Crystal record: RuPtCuAl6 (P4mm)

RuPtCuAl6 was modelled from RhPtCuAl6 (P4mm; itself made from Al2Cu by substitution) by replacing Rh by Ru.

Structure relaxed by r2SCAN in the program VASP. Also run on that structure: the hybrid HSE06 (VASP). Relaxed separately: PBEsol (Quantum ESPRESSO) and the machine-learned potential MACE-MPA-0.

Computing times, on virtual CPUs of a shared Intel Xeon server
Method | k-points | One run
r2SCAN (VASP) | 8×8×4 | not given
r2SCAN (GPAW) | 8×8×4 | 3.4 min on 8 CPUs
PBEsol (Quantum ESPRESSO) | 8×8×4 | not given
TASK (VASP) | 8×8×4 | not given
HSE06 (VASP) | 8×8×4 | not given
HSE12s (VASP) | 8×8×4 | not given
MACE-MPA-0 | n/a | under 1 s on 1 CPU
One run is the wall time to compute the 9-atom cell from scratch, at fixed geometry with those k-points, plus any analysis of its bands, orbitals and charges, which differs between methods. HSE06 (VASP) takes its exact exchange from every second k-point along each axis.

A machine-learned potential finds that this structure, once disturbed, distorts and gains at least 9 meV per atom. HSE06 tends to make a metal's bands too wide and its moments too large, so a GGA is often nearer to measurement. The density of states is a broadened average over interpolated bands, and can be 20% or more from the value at the Fermi level itself.

{"space_group": "P4mm (No. 99)", "abc_angstrom": [4.283, 4.283, 8.25], "angles": [90, 90, 90], "sites": [["Al", "2c", 0, 0.5, 0.16], ["Al", "2c", 0, 0.5, 0.5043], ["Al", "2c", 0, 0.5, 0.8346], ["Cu", "1a", 0, 0, 0.6683], ["Ru", "1a", 0, 0, 0.9928], ["Pt", "1a", 0, 0, 0.3411]]}

At 0 K, MACE-MPA-0 finds it unstable, with imaginary vibration in a supercell of 36 atoms (down to 44i cm⁻¹).

Formation energy (eV/atom): r2SCAN gives −0.440, PBEsol gives −0.378, MACE-MPA-0 gives −0.426
Volume per atom (Å³): r2SCAN gives 16.81, PBEsol gives 16.70, MACE-MPA-0 gives 17.01
Bulk modulus (GPa): MACE-MPA-0 gives 121
Density of states at E_F (states/eV per atom): r2SCAN gives 0.37, HSE06 gives 0.28, PBEsol gives 0.39

It has no band gap in r2SCAN. It has none in HSE06 or HSE12s either.